Relaxed structures: LiAlO2

One point defect at a time was put into LiAlO2: Li vacancy; O vacancy; Al vacancy. The perfect cell has 28 atoms. Its lattice was held, and the atoms relaxed.

A neutral Li vacancy in LiAlO2 (R-3m), 28-atom cell, relaxed in PBEsol (VASP):
{"group": "R-3", "cell": {"a": 7.417, "c": 14.188}, "sites": [["Al", "3b", 0, 0, 0.5], ["Al", "18f", 0.0488, 0.8126, 0.164], ["Li", "18f", 0.0534, 0.8065, 0.6672], ["O", "6c", 0, 0, 0.237], ["O", "18f", 0.0462, 0.8094, 0.4277], ["O", "18f", 0.0487, 0.8043, 0.9035]]}

A neutral O vacancy in LiAlO2 (R-3m), 28-atom cell, relaxed in PBEsol (VASP):
{"group": "R3", "cell": {"a": 7.417, "c": 14.188}, "sites": [["Al", "3a", 0, 0, 0.4993], ["Al", "9b", 0.0466, 0.8134, 0.1672], ["Al", "9b", 0.1436, 0.4281, 0.4998], ["Li", "3a", 0, 0, 0.9996], ["Li", "9b", 0.0447, 0.8072, 0.6665], ["Li", "9b", 0.1372, 0.4209, 0.0012], ["O", "3a", 0, 0, 0.7614], ["O", "9b", 0.0463, 0.8083, 0.428], ["O", "9b", 0.0491, 0.8104, 0.9056], ["O", "9b", 0.1414, 0.4267, 0.7598], ["O", "9b", 0.142, 0.4283, 0.2388]]}

A neutral Al vacancy in LiAlO2 (R-3m), 28-atom cell, spin-polarized, relaxed in PBEsol (VASP):
{"group": "R-3", "cell": {"a": 7.417, "c": 14.188}, "sites": [["Al", "18f", 0.0487, 0.8069, 0.6666], ["Li", "3b", 0, 0, 0.5], ["Li", "18f", 0.0524, 0.8241, 0.1595], ["O", "6c", 0, 0, 0.2604], ["O", "18f", 0.0466, 0.8093, 0.4055], ["O", "18f", 0.0528, 0.7967, 0.9248]]}
